Relaxed structures: Nb5In

Films of Nb5In with (110) faces were cut to different thicknesses. Each has the bulk's composition, and bare surfaces. The in-plane lattice was held at the bulk's, and all atoms relaxed.

Nb5In (P4/mmm), relaxed in PBEsol:
{"group": "P4/mmm", "cell": {"a": 3.383, "c": 9.482}, "sites": [["In", "1d", 0.5, 0.5, 0.5], ["Nb", "1a", 0, 0, 0], ["Nb", "2g", 0, 0, 0.3222], ["Nb", "2h", 0.5, 0.5, 0.1695]]}

The (110) surface of Nb5In (P4/mmm), 4.8 Å film, relaxed in r2SCAN:
12
Lattice="9.554 0 0 0 4.8332 0 0 0 15.3921" pbc="T T F"
In 4.777 0 5.874
Nb 1.667 0 6.509
Nb 7.887 0 6.509
Nb 0 2.417 6.774
Nb 3.256 2.417 6.838
Nb 6.298 2.417 6.838
Nb 0 0 8.618
Nb 3.256 0 8.555
Nb 6.298 0 8.555
Nb 1.667 2.417 8.883
Nb 7.887 2.417 8.883
In 4.777 2.417 9.518

The (110) surface of Nb5In (P4/mmm), 4.8 Å film, relaxed in PBEsol:
12
Lattice="9.4816 0 0 0 4.7839 0 0 0 15.3921" pbc="T T F"
In 4.741 0 5.9
Nb 1.646 0 6.531
Nb 7.836 0 6.531
Nb 0 2.392 6.748
Nb 3.23 2.392 6.827
Nb 6.252 2.392 6.827
Nb 0 0 8.644
Nb 3.23 0 8.565
Nb 6.252 0 8.565
Nb 1.646 2.392 8.861
Nb 7.836 2.392 8.861
In 4.741 2.392 9.492

The (110) surface of Nb5In (P4/mmm), 7.2 Å film, relaxed in r2SCAN:
18
Lattice="9.554 0 0 0 4.8332 0 0 0 17.7841" pbc="T T F"
In 4.777 0 6.125
Nb 3.024 2.417 6.546
Nb 6.53 2.417 6.546
Nb 1.639 0 6.595
Nb 7.915 0 6.595
Nb 0 2.417 6.675
Nb 0 0 8.892
Nb 3.143 0 8.892
Nb 6.411 0 8.892
Nb 1.636 2.417 8.892
In 4.777 2.417 8.892
Nb 7.918 2.417 8.892
Nb 0 2.417 11.109
Nb 1.639 0 11.189
Nb 7.915 0 11.189
Nb 3.024 2.417 11.238
Nb 6.53 2.417 11.238
In 4.777 0 11.659

The (110) surface of Nb5In (P4/mmm), 7.2 Å film, relaxed in PBEsol:
18
Lattice="9.4816 0 0 0 4.7839 0 0 0 17.7841" pbc="T T F"
In 4.741 0 6.126
Nb 1.623 0 6.613
Nb 7.859 0 6.613
Nb 3.005 2.392 6.574
Nb 6.476 2.392 6.574
Nb 0 2.392 6.694
Nb 0 0 8.892
Nb 3.13 0 8.892
Nb 6.352 0 8.892
Nb 1.624 2.392 8.892
In 4.741 2.392 8.892
Nb 7.858 2.392 8.892
Nb 0 2.392 11.091
Nb 1.623 0 11.172
Nb 7.859 0 11.172
Nb 3.005 2.392 11.21
Nb 6.476 2.392 11.21
In 4.741 0 11.658

The (110) surface of Nb5In (P4/mmm), 9.6 Å film, relaxed in r2SCAN:
24
Lattice="9.554 0 0 0 4.8332 0 0 0 20.1762" pbc="T T F"
In 4.777 0 6.019
Nb 1.649 0 6.556
Nb 7.905 0 6.556
Nb 3.08 2.417 6.605
Nb 6.474 2.417 6.605
Nb 0 2.417 6.712
Nb 3.108 0 8.759
Nb 6.447 0 8.759
Nb 0 0 8.883
Nb 1.631 2.417 8.933
Nb 7.923 2.417 8.933
In 4.777 2.417 8.97
Nb 1.631 0 11.243
In 4.777 0 11.206
Nb 7.923 0 11.243
Nb 0 2.417 11.293
Nb 3.108 2.417 11.417
Nb 6.447 2.417 11.417
Nb 0 0 13.464
Nb 3.08 0 13.571
Nb 6.474 0 13.571
Nb 1.649 2.417 13.62
Nb 7.905 2.417 13.62
In 4.777 2.417 14.157

The (110) surface of Nb5In (P4/mmm), 9.6 Å film, relaxed in PBEsol:
24
Lattice="9.4816 0 0 0 4.7839 0 0 0 20.1762" pbc="T T F"
In 4.741 0 6.065
Nb 1.625 0 6.592
Nb 7.856 0 6.592
Nb 3.043 2.392 6.629
Nb 6.439 2.392 6.629
Nb 0 2.392 6.735
Nb 3.081 0 8.78
Nb 6.401 0 8.78
Nb 0 0 8.901
Nb 1.621 2.392 8.942
Nb 7.861 2.392 8.942
In 4.741 2.392 8.963
Nb 1.621 0 11.234
In 4.741 0 11.213
Nb 7.861 0 11.234
Nb 0 2.392 11.275
Nb 3.081 2.392 11.396
Nb 6.401 2.392 11.396
Nb 0 0 13.441
Nb 3.043 0 13.548
Nb 6.439 0 13.548
Nb 1.625 2.392 13.584
Nb 7.856 2.392 13.584
In 4.741 2.392 14.111
